Relaxed structures: InGa5AsSb5

A uniaxial stress strained InGa5AsSb5 along [0001]. Positive strain is tensile. Indices refer to the conventional cell of the ordered crystal (P3m1). The atoms and the rest of the lattice relaxed, so that the only stress is the imposed one.

InGa5AsSb5 (P3m1), relaxed in AM05 (VASP):
{"group": "P3m1", "cell": {"a": 4.333, "c": 21.201}, "sites": [["As", "1a", 0, 0, 0.2156], ["Ga", "1a", 0, 0, 0.3314], ["Ga", "1a", 0, 0, 0.832], ["Ga", "1b", "1/3", "2/3", 0.4982], ["Ga", "1b", "1/3", "2/3", 0.9988], ["Ga", "1c", "2/3", "1/3", 0.6651], ["In", "1c", "2/3", "1/3", 0.1743], ["Sb", "1a", 0, 0, 0.707], ["Sb", "1b", "1/3", "2/3", 0.3733], ["Sb", "1b", "1/3", "2/3", 0.8738], ["Sb", "1c", "2/3", "1/3", 0.0406], ["Sb", "1c", "2/3", "1/3", 0.5401]]}

InGa5AsSb5 (P3m1), relaxed in r2SCAN-L (VASP):
{"group": "P3m1", "cell": {"a": 4.342, "c": 21.245}, "sites": [["As", "1a", 0, 0, 0.2158], ["Ga", "1a", 0, 0, 0.3315], ["Ga", "1a", 0, 0, 0.8313], ["Ga", "1b", "1/3", "2/3", 0.4989], ["Ga", "1b", "1/3", "2/3", 0.999], ["Ga", "1c", "2/3", "1/3", 0.6649], ["In", "1c", "2/3", "1/3", 0.1744], ["Sb", "1a", 0, 0, 0.7065], ["Sb", "1b", "1/3", "2/3", 0.3735], ["Sb", "1b", "1/3", "2/3", 0.8735], ["Sb", "1c", "2/3", "1/3", 0.0406], ["Sb", "1c", "2/3", "1/3", 0.5402]]}

InGa5AsSb5 (P3m1), -1.2% uniaxial strain along [0001], relaxed in r2SCAN (VASP):
{"group": "P3m1", "cell": {"a": 4.346, "c": 20.957}, "sites": [["As", "1a", 0, 0, 0.2153], ["Ga", "1a", 0, 0, 0.3319], ["Ga", "1a", 0, 0, 0.8323], ["Ga", "1b", "1/3", "2/3", 0.4987], ["Ga", "1b", "1/3", "2/3", 0.999], ["Ga", "1c", "2/3", "1/3", 0.6655], ["In", "1c", "2/3", "1/3", 0.1746], ["Sb", "1a", 0, 0, 0.7065], ["Sb", "1b", "1/3", "2/3", 0.3729], ["Sb", "1b", "1/3", "2/3", 0.8733], ["Sb", "1c", "2/3", "1/3", 0.0401], ["Sb", "1c", "2/3", "1/3", 0.5397]]}

InGa5AsSb5 (P3m1), -1.2% uniaxial strain along [0001], relaxed in PBEsol (GPAW):
{"group": "P3m1", "cell": {"a": 4.335, "c": 20.895}, "sites": [["As", "1a", 0, 0, 0.2144], ["Ga", "1a", 0, 0, 0.332], ["Ga", "1a", 0, 0, 0.8325], ["Ga", "1b", "1/3", "2/3", 0.4988], ["Ga", "1b", "1/3", "2/3", 0.9994], ["Ga", "1c", "2/3", "1/3", 0.6656], ["In", "1c", "2/3", "1/3", 0.1745], ["Sb", "1a", 0, 0, 0.7065], ["Sb", "1b", "1/3", "2/3", 0.3728], ["Sb", "1b", "1/3", "2/3", 0.8734], ["Sb", "1c", "2/3", "1/3", 0.0404], ["Sb", "1c", "2/3", "1/3", 0.5396]]}

InGa5AsSb5 (P3m1), -1.2% uniaxial strain along [0001], relaxed in AM05 (VASP):
{"group": "P3m1", "cell": {"a": 4.345, "c": 20.946}, "sites": [["As", "1a", 0, 0, 0.215], ["Ga", "1a", 0, 0, 0.3319], ["Ga", "1a", 0, 0, 0.8324], ["Ga", "1b", "1/3", "2/3", 0.4987], ["Ga", "1b", "1/3", "2/3", 0.9993], ["Ga", "1c", "2/3", "1/3", 0.6656], ["In", "1c", "2/3", "1/3", 0.1747], ["Sb", "1a", 0, 0, 0.7065], ["Sb", "1b", "1/3", "2/3", 0.3728], ["Sb", "1b", "1/3", "2/3", 0.8733], ["Sb", "1c", "2/3", "1/3", 0.0402], ["Sb", "1c", "2/3", "1/3", 0.5396]]}

InGa5AsSb5 (P3m1), -1.2% uniaxial strain along [0001], relaxed in r2SCAN-L (VASP):
{"group": "P3m1", "cell": {"a": 4.348, "c": 20.99}, "sites": [["As", "1a", 0, 0, 0.2153], ["Ga", "1a", 0, 0, 0.3319], ["Ga", "1a", 0, 0, 0.8319], ["Ga", "1b", "1/3", "2/3", 0.4991], ["Ga", "1b", "1/3", "2/3", 0.9993], ["Ga", "1c", "2/3", "1/3", 0.6652], ["In", "1c", "2/3", "1/3", 0.1746], ["Sb", "1a", 0, 0, 0.7063], ["Sb", "1b", "1/3", "2/3", 0.3732], ["Sb", "1b", "1/3", "2/3", 0.8733], ["Sb", "1c", "2/3", "1/3", 0.0402], ["Sb", "1c", "2/3", "1/3", 0.5398]]}

InGa5AsSb5 (P3m1), +1.2% uniaxial strain along [0001], relaxed in r2SCAN (VASP):
{"group": "P3m1", "cell": {"a": 4.327, "c": 21.466}, "sites": [["As", "1a", 0, 0, 0.2163], ["Ga", "1a", 0, 0, 0.3314], ["Ga", "1a", 0, 0, 0.8315], ["Ga", "1b", "1/3", "2/3", 0.498], ["Ga", "1b", "1/3", "2/3", 0.9984], ["Ga", "1c", "2/3", "1/3", 0.6647], ["In", "1c", "2/3", "1/3", 0.1741], ["Sb", "1a", 0, 0, 0.7071], ["Sb", "1b", "1/3", "2/3", 0.3736], ["Sb", "1b", "1/3", "2/3", 0.8739], ["Sb", "1c", "2/3", "1/3", 0.0408], ["Sb", "1c", "2/3", "1/3", 0.5403]]}

InGa5AsSb5 (P3m1), +1.2% uniaxial strain along [0001], relaxed in PBEsol (GPAW):
{"group": "P3m1", "cell": {"a": 4.312, "c": 21.403}, "sites": [["As", "1a", 0, 0, 0.2154], ["Ga", "1a", 0, 0, 0.3312], ["Ga", "1a", 0, 0, 0.8317], ["Ga", "1b", "1/3", "2/3", 0.4979], ["Ga", "1b", "1/3", "2/3", 0.9986], ["Ga", "1c", "2/3", "1/3", 0.6648], ["In", "1c", "2/3", "1/3", 0.1737], ["Sb", "1a", 0, 0, 0.7073], ["Sb", "1b", "1/3", "2/3", 0.3736], ["Sb", "1b", "1/3", "2/3", 0.8742], ["Sb", "1c", "2/3", "1/3", 0.0411], ["Sb", "1c", "2/3", "1/3", 0.5404]]}

InGa5AsSb5 (P3m1), +1.2% uniaxial strain along [0001], relaxed in AM05 (VASP):
{"group": "P3m1", "cell": {"a": 4.323, "c": 21.455}, "sites": [["As", "1a", 0, 0, 0.216], ["Ga", "1a", 0, 0, 0.3311], ["Ga", "1a", 0, 0, 0.8316], ["Ga", "1b", "1/3", "2/3", 0.4978], ["Ga", "1b", "1/3", "2/3", 0.9984], ["Ga", "1c", "2/3", "1/3", 0.6647], ["In", "1c", "2/3", "1/3", 0.174], ["Sb", "1a", 0, 0, 0.7073], ["Sb", "1b", "1/3", "2/3", 0.3736], ["Sb", "1b", "1/3", "2/3", 0.874], ["Sb", "1c", "2/3", "1/3", 0.0409], ["Sb", "1c", "2/3", "1/3", 0.5404]]}

InGa5AsSb5 (P3m1), +1.2% uniaxial strain along [0001], relaxed in r2SCAN-L (VASP):
{"group": "P3m1", "cell": {"a": 4.339, "c": 21.499}, "sites": [["As", "1a", 0, 0, 0.2162], ["Ga", "1a", 0, 0, 0.3314], ["Ga", "1a", 0, 0, 0.8312], ["Ga", "1b", "1/3", "2/3", 0.4984], ["Ga", "1b", "1/3", "2/3", 0.9986], ["Ga", "1c", "2/3", "1/3", 0.6647], ["In", "1c", "2/3", "1/3", 0.1739], ["Sb", "1a", 0, 0, 0.7069], ["Sb", "1b", "1/3", "2/3", 0.3738], ["Sb", "1b", "1/3", "2/3", 0.8738], ["Sb", "1c", "2/3", "1/3", 0.0407], ["Sb", "1c", "2/3", "1/3", 0.5404]]}

InGa5AsSb5 (P3m1), +2.4% uniaxial strain along [0001], relaxed in r2SCAN (VASP):
{"group": "P3m1", "cell": {"a": 4.319, "c": 21.72}, "sites": [["As", "1a", 0, 0, 0.2166], ["Ga", "1a", 0, 0, 0.3311], ["Ga", "1a", 0, 0, 0.8314], ["Ga", "1b", "1/3", "2/3", 0.4976], ["Ga", "1b", "1/3", "2/3", 0.9982], ["Ga", "1c", "2/3", "1/3", 0.6644], ["In", "1c", "2/3", "1/3", 0.1739], ["Sb", "1a", 0, 0, 0.7074], ["Sb", "1b", "1/3", "2/3", 0.3738], ["Sb", "1b", "1/3", "2/3", 0.8742], ["Sb", "1c", "2/3", "1/3", 0.0411], ["Sb", "1c", "2/3", "1/3", 0.5405]]}

InGa5AsSb5 (P3m1), +2.4% uniaxial strain along [0001], relaxed in PBEsol (GPAW):
{"group": "P3m1", "cell": {"a": 4.302, "c": 21.657}, "sites": [["As", "1a", 0, 0, 0.2159], ["Ga", "1a", 0, 0, 0.3309], ["Ga", "1a", 0, 0, 0.8314], ["Ga", "1b", "1/3", "2/3", 0.4976], ["Ga", "1b", "1/3", "2/3", 0.9983], ["Ga", "1c", "2/3", "1/3", 0.6645], ["In", "1c", "2/3", "1/3", 0.1734], ["Sb", "1a", 0, 0, 0.7076], ["Sb", "1b", "1/3", "2/3", 0.3739], ["Sb", "1b", "1/3", "2/3", 0.8744], ["Sb", "1c", "2/3", "1/3", 0.0414], ["Sb", "1c", "2/3", "1/3", 0.5407]]}

InGa5AsSb5 (P3m1), +2.4% uniaxial strain along [0001], relaxed in AM05 (VASP):
{"group": "P3m1", "cell": {"a": 4.314, "c": 21.71}, "sites": [["As", "1a", 0, 0, 0.2164], ["Ga", "1a", 0, 0, 0.3309], ["Ga", "1a", 0, 0, 0.8313], ["Ga", "1b", "1/3", "2/3", 0.4975], ["Ga", "1b", "1/3", "2/3", 0.9982], ["Ga", "1c", "2/3", "1/3", 0.6644], ["In", "1c", "2/3", "1/3", 0.1737], ["Sb", "1a", 0, 0, 0.7075], ["Sb", "1b", "1/3", "2/3", 0.3739], ["Sb", "1b", "1/3", "2/3", 0.8743], ["Sb", "1c", "2/3", "1/3", 0.0412], ["Sb", "1c", "2/3", "1/3", 0.5407]]}

InGa5AsSb5 (P3m1), +2.4% uniaxial strain along [0001], relaxed in r2SCAN-L (VASP):
{"group": "P3m1", "cell": {"a": 4.32, "c": 21.754}, "sites": [["As", "1a", 0, 0, 0.2168], ["Ga", "1a", 0, 0, 0.3309], ["Ga", "1a", 0, 0, 0.8311], ["Ga", "1b", "1/3", "2/3", 0.4975], ["Ga", "1b", "1/3", "2/3", 0.9979], ["Ga", "1c", "2/3", "1/3", 0.6644], ["In", "1c", "2/3", "1/3", 0.1739], ["Sb", "1a", 0, 0, 0.7075], ["Sb", "1b", "1/3", "2/3", 0.374], ["Sb", "1b", "1/3", "2/3", 0.8742], ["Sb", "1c", "2/3", "1/3", 0.0411], ["Sb", "1c", "2/3", "1/3", 0.5407]]}

InGa5AsSb5 (P3m1), +2.4% uniaxial strain along [0001], other dimensions held, relaxed in r2SCAN (VASP):
{"group": "P3m1", "cell": {"a": 4.336, "c": 21.72}, "sites": [["As", "1a", 0, 0, 0.2165], ["Ga", "1a", 0, 0, 0.3311], ["Ga", "1a", 0, 0, 0.8315], ["Ga", "1b", "1/3", "2/3", 0.4977], ["Ga", "1b", "1/3", "2/3", 0.9983], ["Ga", "1c", "2/3", "1/3", 0.6645], ["In", "1c", "2/3", "1/3", 0.174], ["Sb", "1a", 0, 0, 0.7073], ["Sb", "1b", "1/3", "2/3", 0.3737], ["Sb", "1b", "1/3", "2/3", 0.8741], ["Sb", "1c", "2/3", "1/3", 0.0411], ["Sb", "1c", "2/3", "1/3", 0.5404]]}

InGa5AsSb5 (P3m1), +2.4% uniaxial strain along [0001], other dimensions held, relaxed in PBEsol (GPAW):
{"group": "P3m1", "cell": {"a": 4.322, "c": 21.657}, "sites": [["As", "1a", 0, 0, 0.2158], ["Ga", "1a", 0, 0, 0.331], ["Ga", "1a", 0, 0, 0.8315], ["Ga", "1b", "1/3", "2/3", 0.4976], ["Ga", "1b", "1/3", "2/3", 0.9984], ["Ga", "1c", "2/3", "1/3", 0.6646], ["In", "1c", "2/3", "1/3", 0.1736], ["Sb", "1a", 0, 0, 0.7075], ["Sb", "1b", "1/3", "2/3", 0.3738], ["Sb", "1b", "1/3", "2/3", 0.8743], ["Sb", "1c", "2/3", "1/3", 0.0413], ["Sb", "1c", "2/3", "1/3", 0.5406]]}

InGa5AsSb5 (P3m1), +2.4% uniaxial strain along [0001], other dimensions held, relaxed in AM05 (VASP):
{"group": "P3m1", "cell": {"a": 4.333, "c": 21.71}, "sites": [["As", "1a", 0, 0, 0.2163], ["Ga", "1a", 0, 0, 0.3309], ["Ga", "1a", 0, 0, 0.8314], ["Ga", "1b", "1/3", "2/3", 0.4976], ["Ga", "1b", "1/3", "2/3", 0.9983], ["Ga", "1c", "2/3", "1/3", 0.6645], ["In", "1c", "2/3", "1/3", 0.1739], ["Sb", "1a", 0, 0, 0.7074], ["Sb", "1b", "1/3", "2/3", 0.3738], ["Sb", "1b", "1/3", "2/3", 0.8742], ["Sb", "1c", "2/3", "1/3", 0.0411], ["Sb", "1c", "2/3", "1/3", 0.5405]]}

InGa5AsSb5 (P3m1), +2.4% uniaxial strain along [0001], other dimensions held, relaxed in r2SCAN-L (VASP):
{"group": "P3m1", "cell": {"a": 4.342, "c": 21.754}, "sites": [["As", "1a", 0, 0, 0.2167], ["Ga", "1a", 0, 0, 0.331], ["Ga", "1a", 0, 0, 0.8312], ["Ga", "1b", "1/3", "2/3", 0.4976], ["Ga", "1b", "1/3", "2/3", 0.998], ["Ga", "1c", "2/3", "1/3", 0.6644], ["In", "1c", "2/3", "1/3", 0.1741], ["Sb", "1a", 0, 0, 0.7073], ["Sb", "1b", "1/3", "2/3", 0.3739], ["Sb", "1b", "1/3", "2/3", 0.874], ["Sb", "1c", "2/3", "1/3", 0.0411], ["Sb", "1c", "2/3", "1/3", 0.5406]]}
